Relaxed structures: ScAlO3

In ScAlO3, one Al atom in 8 was replaced by Si, Zn or Ga. All runs used one cell of 40 atoms, in which the atoms and the lattice relaxed.

Si substituting for Al in ScAlO3 (R32), 1 in 8, relaxed in PBEsol (VASP):
{"group": "R3", "cell": {"a": 10.145, "c": 13.471}, "sites": [["Al", "3a", 0, 0, 0.3953], ["Al", "9b", 0.0004, 0.4997, 0.6025], ["Al", "9b", 0.0008, 0.5018, 0.3973], ["O", "9b", 0.001, 0.3604, 0.4987], ["O", "9b", 0.0015, 0.6701, 0.334], ["O", "9b", 0.0025, 0.8657, 0.5056], ["O", "9b", 0.0028, 0.1696, 0.3344], ["O", "9b", 0.0275, 0.8338, 0.833], ["O", "9b", 0.1576, 0.0019, 0.664], ["O", "9b", 0.1673, 0.002, 0.9992], ["O", "9b", 0.1683, 0.6945, 0.8336], ["Sc", "3a", 0, 0, 0.105], ["Sc", "3a", 0, 0, 0.8931], ["Sc", "9b", 0.0008, 0.502, 0.1074], ["Sc", "9b", 0.0022, 0.501, 0.8924], ["Si", "3a", 0, 0, 0.6001]]}

Zn substituting for Al in ScAlO3 (R32), 1 in 8, spin-polarized, relaxed in PBEsol (VASP):
{"group": "R3", "cell": {"a": 10.166, "c": 13.66}, "sites": [["Al", "3a", 0, 0, 0.3963], ["Al", "9b", 0.1663, 0.3337, 0.9365], ["Al", "9b", 0.1683, 0.8312, 0.7322], ["O", "9b", 0.0021, 0.1633, 0.0013], ["O", "9b", 0.0027, 0.1688, 0.3317], ["O", "9b", 0.003, 0.6681, 0.3327], ["O", "9b", 0.026, 0.834, 0.8329], ["O", "9b", 0.0271, 0.3342, 0.8352], ["O", "9b", 0.1465, 0.1409, 0.4915], ["O", "9b", 0.1524, 0.4838, 0.3351], ["O", "9b", 0.1659, 0.6926, 0.8336], ["Sc", "3a", 0, 0, 0.108], ["Sc", "3a", 0, 0, 0.8955], ["Sc", "9b", 0.1649, 0.3341, 0.4395], ["Sc", "9b", 0.1673, 0.8319, 0.2279], ["Zn", "3a", 0, 0, 0.6099]]}

Ga substituting for Al in ScAlO3 (R32), 1 in 8, relaxed in PBEsol (VASP):
{"group": "R3", "cell": {"a": 10.157, "c": 13.612}, "sites": [["Al", "3a", 0, 0, 0.3967], ["Al", "9b", 0.0002, 0.4999, 0.6032], ["Al", "9b", 0.1671, 0.8318, 0.7314], ["Ga", "3a", 0, 0, 0.6072], ["O", "9b", 0.0008, 0.1636, 0.0005], ["O", "9b", 0.0028, 0.1693, 0.3326], ["O", "9b", 0.0032, 0.669, 0.3328], ["O", "9b", 0.026, 0.8336, 0.8329], ["O", "9b", 0.0265, 0.3334, 0.834], ["O", "9b", 0.1441, 0.1406, 0.4964], ["O", "9b", 0.1602, 0.4913, 0.3343], ["O", "9b", 0.1669, 0.6933, 0.8332], ["Sc", "3a", 0, 0, 0.1063], ["Sc", "3a", 0, 0, 0.8942], ["Sc", "9b", 0.0007, 0.4998, 0.1066], ["Sc", "9b", 0.0012, 0.5008, 0.8939]]}
